Crystal record: CoMo2Ru3 (P-6m2)

This crystal was modelled from WMo2Ru3 (P-6m2; itself made from MoRu by substitution) by replacing W by Co.

VASP relaxed the cell in r2SCAN, with PBE PAW potentials (Co, Mo_sv, Ru_pv), a 450 eV cutoff, Gaussian smearing of 0.1 eV. A copy was also relaxed with PBEsol (VASP) and the machine-learned potential SevenNet-0.

Computing times, on virtual CPUs of a shared Intel Xeon server
Method | k-points | One run
r2SCAN (VASP) | 17×17×3 | not given
r2SCAN (GPAW) | 17×17×3 | 5.1 min on 8 CPUs
PBEsol (VASP) | 17×17×3 | not given
TASK (VASP) | 17×17×3 | not given
SevenNet-0 | n/a | under 1 s on 1 CPU
One run is the wall time to compute the 6-atom cell from scratch, at fixed geometry with those k-points, plus any analysis of its bands, orbitals and charges, which differs between methods.

r2SCAN tends to overstate a metal's moments. The density of states is a broadened average over interpolated bands, and can be 20% or more from the value at the Fermi level itself. Bulk CoMo2Ru3 was computed with parallel spins. At its relaxed geometry under PBEsol, the lower of two antiparallel starts ends within 15 meV per magnetic atom, so the true order is left open. That test may not hold for r2SCAN, which finds much larger moments.

Formation energy (eV/atom): r2SCAN gives 0.139, PBEsol gives 0.116, SevenNet-0 gives 0.055
Spin moment per atom (μB): r2SCAN gives 0.35, PBEsol gives 0.25
Volume per atom (Å³): r2SCAN gives 13.90, PBEsol gives 13.58, SevenNet-0 gives 14.23
Density of states at E_F (states/eV per atom): r2SCAN gives 0.93, PBEsol gives 1.01

It has no band gap in r2SCAN, and the states at the Fermi level are mainly Ru d, Mo d and Co d.

At 0 K, SevenNet-0 finds it unstable against strain. In r2SCAN it is unstable against its elements.

data_CoMo2Ru3
_symmetry_space_group_name_H-M 'P-6m2'
_symmetry_Int_Tables_number 187
_cell_length_a 2.733
_cell_length_b 2.733
_cell_length_c 12.899
_cell_angle_alpha 90
_cell_angle_beta 90
_cell_angle_gamma 120
loop_
_atom_site_label
_atom_site_fract_x
_atom_site_fract_y
_atom_site_fract_z
Mo1 0.6667 0.3333 0.3269
Ru1 0.3333 0.6667 0.1585
Ru2 0.3333 0.6667 0.5
Co1 0.6667 0.3333 0